Relaxed structures: Ba2OI2

The amount of Se in Ba2OI2 was varied, by putting it in place of one I atom in cells of 20 and 10 atoms. In each cell the atoms and the lattice relaxed.

Se substituting for I in Ba2OI2 (Ibam), 12.5% Se, spin-polarized, relaxed in PBE (VASP):
20
Lattice="3.9162 6.9727 3.5247 3.9192 -6.9277 3.4287 7.7216 -0.0489 -6.8264" pbc="T T T"
I 10.445 -4.826 -3.4
I 6.522 -2.106 -3.354
Ba 10.127 -1.152 -3.317
Se 8.72 1.958 -3.025
O 3.865 0.039 -1.68
O 11.723 -0.068 -1.642
I 6.83 2.038 -0.196
Ba 9.224 -5.663 -0.045
Ba 5.213 -1.251 0.045
Ba 2.449 1.312 -0.022
I 8.946 -2.05 0.086
Ba 12.957 -1.509 0.103
Ba 10.431 1.307 0.059
Ba 6.448 5.668 0.108
O 3.862 0.142 1.749
O 11.73 -0.053 1.804
I 6.673 -2.069 3.49
Ba 5.339 1.276 3.501
I 8.968 2.093 3.462
I 5.098 4.878 3.544

Se substituting for I in Ba2OI2 (Ibam), 25% Se, spin-polarized, relaxed in PBE (VASP):
10
Lattice="0 0 6.8474 7.7473 0.0146 0 -3.8601 6.8973 3.4237" pbc="T T T"
O 3.906 0.029 1.7
Ba 5.338 1.295 3.424
Se 0.97 1.988 3.424
I -2.709 4.865 3.424
Ba 1.302 5.451 3.424
O 3.906 0.029 5.148
Ba 2.572 1.316 6.847
I -0.985 2.08 6.847
I 2.697 4.826 6.847
Ba -1.447 5.767 6.847
